Relaxed structures: Cs3Ag2Cl3Br2

In Cs3Ag2Cl3Br2, one Cl atom in 9 (next to 6 Cs) was replaced by Se, Te or I. All runs used one cell of 30 atoms, in which the atoms and the lattice relaxed.

Cs3Ag2Cl3Br2 (Fmmm), relaxed in r2SCAN:
{"group": "Fmmm", "cell": {"a": 7.367, "b": 7.369, "c": 27.436}, "sites": [["Ag", "8i", 0, 0, 0.2133], ["Br", "8f", 0.25, 0.25, 0.25], ["Cl", "4b", 0, 0, 0.5], ["Cl", "8i", 0, 0, 0.1214], ["Cs", "4a", 0, 0, 0], ["Cs", "8i", 0, 0, 0.3649]]}

Cs3Ag2Cl3Br2 (Fmmm), relaxed in PBEsol:
{"group": "Fmmm", "cell": {"a": 7.222, "b": 7.225, "c": 27.096}, "sites": [["Ag", "8i", 0, 0, 0.2122], ["Br", "8f", 0.25, 0.25, 0.25], ["Cl", "4b", 0, 0, 0.5], ["Cl", "8i", 0, 0, 0.1209], ["Cs", "4a", 0, 0, 0], ["Cs", "8i", 0, 0, 0.3647]]}

Cs3Ag2Cl3Br2 (Fmmm), relaxed in r2SCAN+rVV10:
{"group": "Fmmm", "cell": {"a": 7.273, "b": 7.275, "c": 27.217}, "sites": [["Ag", "8i", 0, 0, 0.2124], ["Br", "8f", 0.25, 0.25, 0.25], ["Cl", "4b", 0, 0, 0.5], ["Cl", "8i", 0, 0, 0.1206], ["Cs", "4a", 0, 0, 0], ["Cs", "8i", 0, 0, 0.3642]]}

Cs3Ag2Cl3Br2 (started in Fmmm), relaxed in HSE06:
{"group": "I4/mmm", "cell": {"a": 5.245, "c": 27.636}, "sites": [["Ag", "4e", 0, 0, 0.2132], ["Br", "4d", 0, 0.5, 0.25], ["Cl", "2b", 0, 0, 0.5], ["Cl", "4e", 0, 0, 0.1211], ["Cs", "2a", 0, 0, 0], ["Cs", "4e", 0, 0, 0.3671]]}

Se substituting for Cl (next to 6 Cs) in Cs3Ag2Cl3Br2 (Fmmm), 1 in 9, spin-polarized, relaxed in r2SCAN:
{"group": "Fmmm", "cell": {"a": 7.408, "b": 22.135, "c": 27.498}, "sites": [["Ag", "8i", 0, 0, 0.2137], ["Ag", "16m", 0, 0.167, 0.2867], ["Br", "8f", 0.25, 0.25, 0.25], ["Br", "16k", 0.25, 0.0835, 0.25], ["Cl", "8h", 0, 0.1684, 0], ["Cl", "8i", 0, 0, 0.1221], ["Cl", "16m", 0, 0.1674, 0.3785], ["Cs", "4a", 0, 0, 0], ["Cs", "8h", 0, 0.1722, 0.5], ["Cs", "8i", 0, 0, 0.3606], ["Cs", "16m", 0, 0.1656, 0.1354], ["Se", "4b", 0, 0, 0.5]]}

Se substituting for Cl (next to 6 Cs) in Cs3Ag2Cl3Br2 (Fmmm), 1 in 9, spin-polarized, relaxed in PBEsol:
{"group": "Fmmm", "cell": {"a": 7.207, "b": 21.723, "c": 27.168}, "sites": [["Ag", "8i", 0, 0, 0.2128], ["Ag", "16m", 0, 0.1668, 0.2874], ["Br", "8f", 0.25, 0.25, 0.25], ["Br", "16k", 0.25, 0.0835, 0.25], ["Cl", "8h", 0, 0.168, 0], ["Cl", "8i", 0, 0, 0.1217], ["Cl", "16m", 0, 0.1683, 0.3786], ["Cs", "4a", 0, 0, 0], ["Cs", "8h", 0, 0.1691, 0.5], ["Cs", "8i", 0, 0, 0.364], ["Cs", "16m", 0, 0.1659, 0.1331], ["Se", "4b", 0, 0, 0.5]]}

Se substituting for Cl (next to 6 Cs) in Cs3Ag2Cl3Br2 (Fmmm), 1 in 9, spin-polarized, relaxed in r2SCAN+rVV10:
{"group": "Fmmm", "cell": {"a": 7.317, "b": 21.833, "c": 27.267}, "sites": [["Ag", "8i", 0, 0, 0.2128], ["Ag", "16m", 0, 0.167, 0.2876], ["Br", "8f", 0.25, 0.25, 0.25], ["Br", "16k", 0.25, 0.0835, 0.25], ["Cl", "8h", 0, 0.1679, 0], ["Cl", "8i", 0, 0, 0.1213], ["Cl", "16m", 0, 0.1672, 0.3794], ["Cs", "4a", 0, 0, 0], ["Cs", "8h", 0, 0.1715, 0.5], ["Cs", "8i", 0, 0, 0.36], ["Cs", "16m", 0, 0.1657, 0.1361], ["Se", "4b", 0, 0, 0.5]]}

Te substituting for Cl (next to 6 Cs) in Cs3Ag2Cl3Br2 (Fmmm), 1 in 9, spin-polarized, relaxed in r2SCAN:
{"group": "Fmmm", "cell": {"a": 7.41, "b": 22.215, "c": 27.568}, "sites": [["Ag", "8i", 0, 0, 0.2135], ["Ag", "16m", 0, 0.1673, 0.2867], ["Br", "8f", 0.25, 0.25, 0.25], ["Br", "16k", 0.25, 0.0836, 0.25], ["Cl", "8h", 0, 0.1664, 0], ["Cl", "8i", 0, 0, 0.1223], ["Cl", "16m", 0, 0.1681, 0.3783], ["Cs", "4a", 0, 0, 0], ["Cs", "8h", 0, 0.1767, 0.5], ["Cs", "8i", 0, 0, 0.3566], ["Cs", "16m", 0, 0.165, 0.1352], ["Te", "4b", 0, 0, 0.5]]}

Te substituting for Cl (next to 6 Cs) in Cs3Ag2Cl3Br2 (Fmmm), 1 in 9, spin-polarized, relaxed in PBEsol (doubtful):
{"group": "Fmmm", "cell": {"a": 7.185, "b": 21.853, "c": 27.258}, "sites": [["Ag", "8i", 0, 0, 0.2125], ["Ag", "16m", 0, 0.1672, 0.2875], ["Br", "8f", 0.25, 0.25, 0.25], ["Br", "16k", 0.25, 0.0835, 0.25], ["Cl", "8h", 0, 0.166, 0], ["Cl", "8i", 0, 0, 0.1218], ["Cl", "16m", 0, 0.1692, 0.3783], ["Cs", "4a", 0, 0, 0], ["Cs", "8h", 0, 0.175, 0.5], ["Cs", "8i", 0, 0, 0.3589], ["Cs", "16m", 0, 0.1651, 0.1332], ["Te", "4b", 0, 0, 0.5]]}

Te substituting for Cl (next to 6 Cs) in Cs3Ag2Cl3Br2 (Fmmm), 1 in 9, spin-polarized, relaxed in r2SCAN+rVV10:
{"group": "Fmmm", "cell": {"a": 7.317, "b": 21.932, "c": 27.326}, "sites": [["Ag", "8i", 0, 0, 0.2128], ["Ag", "16m", 0, 0.1673, 0.2875], ["Br", "8f", 0.25, 0.25, 0.25], ["Br", "16k", 0.25, 0.0836, 0.25], ["Cl", "8h", 0, 0.1655, 0], ["Cl", "8i", 0, 0, 0.1215], ["Cl", "16m", 0, 0.1679, 0.3791], ["Cs", "4a", 0, 0, 0], ["Cs", "8h", 0, 0.1769, 0.5], ["Cs", "8i", 0, 0, 0.3564], ["Cs", "16m", 0, 0.165, 0.136], ["Te", "4b", 0, 0, 0.5]]}

Te substituting for Cl (next to 6 Cs) in Cs3Ag2Cl3Br2 (Fmmm), 1 in 9, spin-polarized, relaxed in HSE06:
{"group": "Fmmm", "cell": {"a": 7.456, "b": 22.412, "c": 27.772}, "sites": [["Ag", "8i", 0, 0, 0.2132], ["Ag", "16m", 0, 0.1675, 0.2866], ["Br", "8f", 0.25, 0.25, 0.25], ["Br", "16k", 0.25, 0.0833, 0.25], ["Cl", "8h", 0, 0.1648, 0], ["Cl", "8i", 0, 0, 0.1217], ["Cl", "16m", 0, 0.1695, 0.3781], ["Cs", "4a", 0, 0, 0], ["Cs", "8h", 0, 0.1768, 0.5], ["Cs", "8i", 0, 0, 0.3579], ["Cs", "16m", 0, 0.1657, 0.1326], ["Te", "4b", 0, 0, 0.5]]}

I substituting for Cl (next to 6 Cs) in Cs3Ag2Cl3Br2 (Fmmm), 1 in 9, relaxed in r2SCAN:
{"group": "Fmmm", "cell": {"a": 7.433, "b": 22.206, "c": 27.525}, "sites": [["Ag", "8i", 0, 0, 0.2137], ["Ag", "16m", 0, 0.1673, 0.2863], ["Br", "8f", 0.25, 0.25, 0.25], ["Br", "16k", 0.25, 0.0835, 0.25], ["Cl", "8h", 0, 0.1663, 0], ["Cl", "8i", 0, 0, 0.1223], ["Cl", "16m", 0, 0.1674, 0.3781], ["Cs", "4a", 0, 0, 0], ["Cs", "8h", 0, 0.1756, 0.5], ["Cs", "8i", 0, 0, 0.3578], ["Cs", "16m", 0, 0.1654, 0.1348], ["I", "4b", 0, 0, 0.5]]}

I substituting for Cl (next to 6 Cs) in Cs3Ag2Cl3Br2 (Fmmm), 1 in 9, relaxed in PBEsol:
{"group": "Fmmm", "cell": {"a": 7.289, "b": 21.77, "c": 27.155}, "sites": [["Ag", "8i", 0, 0, 0.2128], ["Ag", "16m", 0, 0.1672, 0.2873], ["Br", "8f", 0.25, 0.25, 0.25], ["Br", "16k", 0.25, 0.0835, 0.25], ["Cl", "8h", 0, 0.1665, 0], ["Cl", "8i", 0, 0, 0.1218], ["Cl", "16m", 0, 0.1674, 0.3786], ["Cs", "4a", 0, 0, 0], ["Cs", "8h", 0, 0.1753, 0.5], ["Cs", "8i", 0, 0, 0.3577], ["Cs", "16m", 0, 0.1655, 0.135], ["I", "4b", 0, 0, 0.5]]}

I substituting for Cl (next to 6 Cs) in Cs3Ag2Cl3Br2 (Fmmm), 1 in 9, relaxed in r2SCAN+rVV10:
{"group": "Fmmm", "cell": {"a": 7.339, "b": 21.924, "c": 27.272}, "sites": [["Ag", "8i", 0, 0, 0.213], ["Ag", "16m", 0, 0.1672, 0.2871], ["Br", "8f", 0.25, 0.25, 0.25], ["Br", "16k", 0.25, 0.0835, 0.25], ["Cl", "8h", 0, 0.1654, 0], ["Cl", "8i", 0, 0, 0.1215], ["Cl", "16m", 0, 0.1671, 0.3789], ["Cs", "4a", 0, 0, 0], ["Cs", "8h", 0, 0.176, 0.5], ["Cs", "8i", 0, 0, 0.3576], ["Cs", "16m", 0, 0.1654, 0.1356], ["I", "4b", 0, 0, 0.5]]}

I substituting for Cl (next to 6 Cs) in Cs3Ag2Cl3Br2 (Fmmm), 1 in 9, relaxed in HSE06:
{"group": "Fmmm", "cell": {"a": 7.478, "b": 22.356, "c": 27.746}, "sites": [["Ag", "8i", 0, 0, 0.2135], ["Ag", "16m", 0, 0.1674, 0.2865], ["Br", "8f", 0.25, 0.25, 0.25], ["Br", "16k", 0.25, 0.0834, 0.25], ["Cl", "8h", 0, 0.1674, 0], ["Cl", "8i", 0, 0, 0.1221], ["Cl", "16m", 0, 0.1678, 0.3782], ["Cs", "4a", 0, 0, 0], ["Cs", "8h", 0, 0.1748, 0.5], ["Cs", "8i", 0, 0, 0.3589], ["Cs", "16m", 0, 0.1656, 0.1323], ["I", "4b", 0, 0, 0.5]]}
